K6Na6BiP3 (Cm)

K6Na6BiP3 was derived from K3Na3Bi2 (P3m1) by replacing 75% of the Bi by Sb in an ordered pattern, then replacing Sb by P.

Method
We optimised the atoms and lattice with plane-wave r2SCAN in VASP, keeping the symmetry. For comparison we relaxed it with PBEsol (VASP).

Computing times, on virtual CPUs of a shared Intel Xeon server
Method | k-points | One run
r2SCAN (VASP) | 5×3×5 | not given
r2SCAN (GPAW) | 5×3×5 | 16 min on 8 CPUs
PBEsol (VASP) | 5×3×5 | not given
HSE06 (VASP) | 3×2×3 | not given
One run is the wall time to compute the 16-atom cell from scratch, at fixed geometry with those k-points, plus any analysis of its bands, orbitals and charges, which differs between methods.

Spin-orbit coupling is left out of the properties listed below, though the crystal holds Bi. The formation energy's elemental references include orthorhombic P.

Structure
data_K6Na6BiP3
_symmetry_space_group_name_H-M 'Cm'
_symmetry_Int_Tables_number 8
_cell_length_a 22.26
_cell_length_b 5.284
_cell_length_c 9.123
_cell_angle_alpha 90
_cell_angle_beta 114.06
_cell_angle_gamma 90
loop_
_atom_site_label
_atom_site_fract_x
_atom_site_fract_y
_atom_site_fract_z
Na1 0.4223 0 0.0849
Na2 0.9281 0 0.6016
Na3 0.5762 0 0.9098
Na4 0.08 0 0.4174
Na5 0.851 0 0.2014
Na6 0.3461 0 0.6562
K1 0.0097 0 0.0155
K2 0.4985 0 0.4946
K3 0.1677 0 0.171
K4 0.6607 0 0.6602
K5 0.2526 0 0.9308
K6 0.7549 0 0.4082
P1 0.3392 0 0.3342
Bi1 0.8413 0 0.8407
P2 0.078 0 0.7456
P3 0.5823 0 0.2501

Stability
At 0 K, the machine-learned potential PET-MAD-S 1.6 finds no imaginary vibration in a supercell of 32 atoms.

Properties
Property | Method and value
Band gap (eV) | r2SCAN gives 0.54, PBEsol gives 0.12
Formation energy (eV/atom) | r2SCAN gives −0.422, PBEsol gives −0.295
Volume per atom (Å³) | r2SCAN gives 30.62, PBEsol gives 30.20

In r2SCAN the gap is direct; the valence edge is mainly Bi p; the conduction edge is mainly P s and Na s.